Relaxed structures: Y2ScInO

In Y2ScInO, every Sc atom was replaced by La or Lu. Each began in the structure of Y2ScInO, and the atoms and the lattice relaxed within its symmetry.

Y2ScInO (P4/mmm), relaxed in LDA (VASP):
{"group": "P4/mmm", "cell": {"a": 4.682, "c": 4.368}, "sites": [["In", "1c", 0.5, 0.5, 0], ["O", "1b", 0, 0, 0.5], ["Sc", "1a", 0, 0, 0], ["Y", "2e", 0, 0.5, 0.5]]}

Y2ScInO (P4/mmm), relaxed in r2SCAN+D3(BJ)-ATM (our DFT code):
{"group": "P4/mmm", "cell": {"a": 4.785, "c": 4.411}, "sites": [["In", "1c", 0.5, 0.5, 0], ["O", "1b", 0, 0, 0.5], ["Sc", "1a", 0, 0, 0], ["Y", "2e", 0, 0.5, 0.5]]}

Y2ScInO (P4/mmm), relaxed in mBEEF (VASP):
{"group": "P4/mmm", "cell": {"a": 4.819, "c": 4.431}, "sites": [["In", "1c", 0.5, 0.5, 0], ["O", "1b", 0, 0, 0.5], ["Sc", "1a", 0, 0, 0], ["Y", "2e", 0, 0.5, 0.5]]}

Y2LaInO (P4/mmm), relaxed in LDA (VASP):
{"group": "P4/mmm", "cell": {"a": 4.723, "c": 4.906}, "sites": [["In", "1c", 0.5, 0.5, 0], ["La", "1a", 0, 0, 0], ["O", "1b", 0, 0, 0.5], ["Y", "2e", 0, 0.5, 0.5]]}

Y2LaInO (P4/mmm), relaxed in mBEEF (VASP):
{"group": "P4/mmm", "cell": {"a": 4.825, "c": 5.005}, "sites": [["In", "1c", 0.5, 0.5, 0], ["La", "1a", 0, 0, 0], ["O", "1b", 0, 0, 0.5], ["Y", "2e", 0, 0.5, 0.5]]}

Y2LuInO (P4/mmm), relaxed in PBEsol (our DFT code):
{"group": "P4/mmm", "cell": {"a": 4.742, "c": 4.571}, "sites": [["In", "1c", 0.5, 0.5, 0], ["Lu", "1a", 0, 0, 0], ["O", "1b", 0, 0, 0.5], ["Y", "2e", 0, 0.5, 0.5]]}

Y2LuInO (P4/mmm), relaxed in LDA (VASP):
{"group": "P4/mmm", "cell": {"a": 4.681, "c": 4.541}, "sites": [["In", "1c", 0.5, 0.5, 0], ["Lu", "1a", 0, 0, 0], ["O", "1b", 0, 0, 0.5], ["Y", "2e", 0, 0.5, 0.5]]}

Y2LuInO (P4/mmm), relaxed in r2SCAN+D3(BJ)-ATM (our DFT code):
{"group": "P4/mmm", "cell": {"a": 4.787, "c": 4.583}, "sites": [["In", "1c", 0.5, 0.5, 0], ["Lu", "1a", 0, 0, 0], ["O", "1b", 0, 0, 0.5], ["Y", "2e", 0, 0.5, 0.5]]}

Y2LuInO (P4/mmm), relaxed in mBEEF (VASP):
{"group": "P4/mmm", "cell": {"a": 4.832, "c": 4.584}, "sites": [["In", "1c", 0.5, 0.5, 0], ["Lu", "1a", 0, 0, 0], ["O", "1b", 0, 0, 0.5], ["Y", "2e", 0, 0.5, 0.5]]}

Y2LaInO (P4/mmm), held on the lattice of Y2ScInO, relaxed in r2SCAN (our DFT code):
{"group": "P4/mmm", "cell": {"a": 4.805, "c": 4.423}, "sites": [["In", "1c", 0.5, 0.5, 0], ["La", "1a", 0, 0, 0], ["O", "1b", 0, 0, 0.5], ["Y", "2e", 0, 0.5, 0.5]]}

Y2LaInO (P4/mmm), held on the lattice of Y2ScInO, relaxed in PBEsol (our DFT code):
{"group": "P4/mmm", "cell": {"a": 4.74, "c": 4.399}, "sites": [["In", "1c", 0.5, 0.5, 0], ["La", "1a", 0, 0, 0], ["O", "1b", 0, 0, 0.5], ["Y", "2e", 0, 0.5, 0.5]]}

Y2LaInO (P4/mmm), held on the lattice of Y2ScInO, relaxed in LDA (VASP):
{"group": "P4/mmm", "cell": {"a": 4.682, "c": 4.369}, "sites": [["In", "1c", 0.5, 0.5, 0], ["La", "1a", 0, 0, 0], ["O", "1b", 0, 0, 0.5], ["Y", "2e", 0, 0.5, 0.5]]}

Y2LaInO (P4/mmm), held on the lattice of Y2ScInO, relaxed in r2SCAN+D3(BJ)-ATM (our DFT code):
{"group": "P4/mmm", "cell": {"a": 4.785, "c": 4.412}, "sites": [["In", "1c", 0.5, 0.5, 0], ["La", "1a", 0, 0, 0], ["O", "1b", 0, 0, 0.5], ["Y", "2e", 0, 0.5, 0.5]]}

Y2LaInO (P4/mmm), held on the lattice of Y2ScInO, relaxed in mBEEF (VASP):
{"group": "P4/mmm", "cell": {"a": 4.82, "c": 4.431}, "sites": [["In", "1c", 0.5, 0.5, 0], ["La", "1a", 0, 0, 0], ["O", "1b", 0, 0, 0.5], ["Y", "2e", 0, 0.5, 0.5]]}
